Crystal record: SrMgSnZrO6 (I-4)

This crystal was derived from Sr2HfTiO6 (I4/m; itself made from SrTiO3 by substitution) by replacing Hf by Sn, then replacing Ti by Zr, then replacing 50% of the Sr by Mg in an ordered pattern.

Method
We optimised the atoms and lattice with plane-wave r2SCAN in VASP, keeping the symmetry. We then ran the hybrid HSE03 (VASP) on the result. For comparison we relaxed it with PBEsol (Quantum ESPRESSO) and the machine-learned potential MACE-MPA-0.

Computing times, on virtual CPUs of a shared server
Method | k-points | One run
r2SCAN (VASP) | 6×6×6 | not given
r2SCAN (GPAW) | 6×6×6 | 15 min on 8 CPUs
PBEsol (Quantum ESPRESSO) | 6×6×6 | not given
r2SCAN+rVV10 (VASP) | 6×6×6 | not given
HSE03 (VASP) | 3×3×3 | not given
MACE-MPA-0 | n/a | under 1 s on 1 CPU
One run is the wall time to compute the 10-atom cell from scratch, at fixed geometry with those k-points, plus any analysis of its bands, orbitals and charges, which differs between methods.

A machine-learned potential finds that this structure, once disturbed, distorts and gains at least 61 meV per atom.

Structure
{"space_group": "I-4 (No. 82)", "abc_angstrom": [5.604, 5.604, 8.09], "angles": [90, 90, 90], "sites": [["O", "8g", 0.1743, 0.3289, 0.0327], ["O", "4e", 0, 0, 0.2517], ["Zr", "2a", 0, 0, 0], ["Mg", "2c", 0, 0.5, 0.25], ["Sr", "2d", 0.5, 0, 0.25], ["Sn", "2b", 0, 0, 0.5]]}

Mg has 4 O at 2.23 Å.

Properties
Band gap (eV): r2SCAN gives 4.04, HSE03 gives 4.66, PBEsol gives 3.32
Formation energy (eV/atom): r2SCAN gives −2.828, PBEsol gives −2.632, MACE-MPA-0 gives −2.662
Volume per atom (Å³): r2SCAN gives 12.70, PBEsol gives 12.61, MACE-MPA-0 gives 13.12
Harmonic-mean electron mass (m_e): r2SCAN gives 0.392
Harmonic-mean hole mass (m_e): r2SCAN gives 1.41

In r2SCAN the gap is direct; the valence edge is mainly O p.

Stability
At 0 K, MACE-MPA-0 finds it unstable, with imaginary vibration at the zone centre (down to 175i cm⁻¹).